Crystal record: HgZnSSe (P4/mmm)

HgZnSSe was modelled from PbCdSSe (Pmm2; itself made from PbS by substitution) by replacing Cd by Mg, then replacing Mg by Zn, then replacing Pb by Hg.

How was it computed?
The geometry is from r2SCAN (VASP, 450 eV cutoff) under symmetry constraints. Values from PBEsol (GPAW), the machine-learned potential PET-OMat-S and LDA (VASP) follow a separate relaxation.

Computing times, on virtual CPUs of a shared server
Method | k-points | One run
r2SCAN (VASP) | 9×6×9 | not given
r2SCAN (GPAW) | 9×6×9 | 2.5 min on 4 CPUs
PBEsol (GPAW) | 9×6×9 | 71 s on 2 CPUs
LDA (VASP) | 9×6×9 | not given
SCAN (GPAW) | 9×6×9 | 3.3 min on 2 CPUs
PET-OMat-S | n/a | under 1 s on 1 CPU
One run is the wall time to compute the 4-atom cell from scratch, at fixed geometry with those k-points, plus any analysis of its bands, orbitals and charges, which differs between methods.

A machine-learned potential finds that this structure, once disturbed, distorts and gains at least 273 meV per atom. The density of states is a broadened average over interpolated bands, and can be 20% or more from the value at the Fermi level itself. The formation energy's elemental references include the S8 molecule. The Fermi velocity is from interpolated bands, which at times puts it 10 to 20% too low.

Where are the atoms?
The crystal is tetragonal (P4/mmm). Its primitive cell in POSCAR format:
HgZnSSe
1.0
3.835 0 0
0 5.4819 0
0 0 3.835
S Se Zn Hg
1 1 1 1
Direct
0 0.5 0.25
0.5 0 0.75
0 0 0.25
0.5 0.5 0.75

What does the calculation predict?
Property | r2SCAN | PBEsol | PET-OMat-S | LDA
Formation energy (eV/atom) | −0.258 | −0.238 | −0.157 | −0.256
Volume per atom (Å³) | 20.16 | 19.58 | 20.76 | 19.08
Bulk modulus (GPa) | n/a | n/a | 62 | n/a
Density of states at E_F (states/eV per atom) | 0.26 | 0.29 | n/a | 0.30
Mean Fermi velocity (10⁵ m/s) | 6.3 | 6.6 | n/a | 7.0

It has no band gap in r2SCAN.

What is known of its stability?
At 0 K, PET-OMat-S finds it unstable, with imaginary vibration at the zone centre (down to 129i cm⁻¹).